Computed properties of CdP4 (P41212)

This crystal was modelled from ZnP4 (P41212) by replacing Zn by Cd.

The geometry is from r2SCAN (VASP, 450 eV cutoff) under symmetry constraints. Single-point runs followed with the hybrid HSE06@PBE (GPAW). Values from PBEsol (GPAW) and the machine-learned potential PET-OMat-S follow a separate relaxation.

Computing times, on virtual CPUs of a shared server
Method | k-points | One run
r2SCAN (VASP) | 5×5×2 | not given
PBEsol (GPAW) | 5×5×2 | 3.8 min on 4 CPUs
HSE06@PBE (GPAW) | 3×3×1 | 3 min on 4 CPUs
PET-OMat-S | n/a | under 1 s on 1 CPU
One run is the wall time to compute the 20-atom cell from scratch, at fixed geometry with those k-points, plus any analysis of its bands, orbitals and charges, which differs between methods.

The formation energy's elemental references include orthorhombic P. In r2SCAN, the conduction edge lies off the points of symmetry and was only roughly located, which at times puts the electron mass 10% or more off.

Band gap (eV): r2SCAN gives 1.35, HSE06@PBE gives 1.69, PBEsol gives 0.93
Formation energy (eV/atom): r2SCAN gives −0.133, PBEsol gives −0.077, PET-OMat-S gives −0.068
Volume per atom (Å³): r2SCAN gives 20.62, PBEsol gives 20.07, PET-OMat-S gives 21.00
Harmonic-mean electron mass (m_e): r2SCAN gives 0.880
Harmonic-mean hole mass (m_e): r2SCAN gives 1.28

In r2SCAN the gap is nearly direct; the valence edge is mainly P p; the conduction edge is mainly P p and P s.

A sample of this composition has been made, with a cell that fits P21/c (Krebs et al., 1956).

At 0 K, PET-OMat-S finds a vibration that is very soft or unstable.

data_CdP4
_symmetry_space_group_name_H-M 'P41212'
_symmetry_Int_Tables_number 92
_cell_length_a 5.216
_cell_length_b 5.216
_cell_length_c 15.159
_cell_angle_alpha 90
_cell_angle_beta 90
_cell_angle_gamma 90
loop_
_atom_site_label
_atom_site_fract_x
_atom_site_fract_y
_atom_site_fract_z
P1 0.6827 0.0957 0.1985
P2 0.089 0.0085 0.3744
Cd1 0.2046 0.2046 0

Cd has 6 P at 2.68 to 2.98 Å.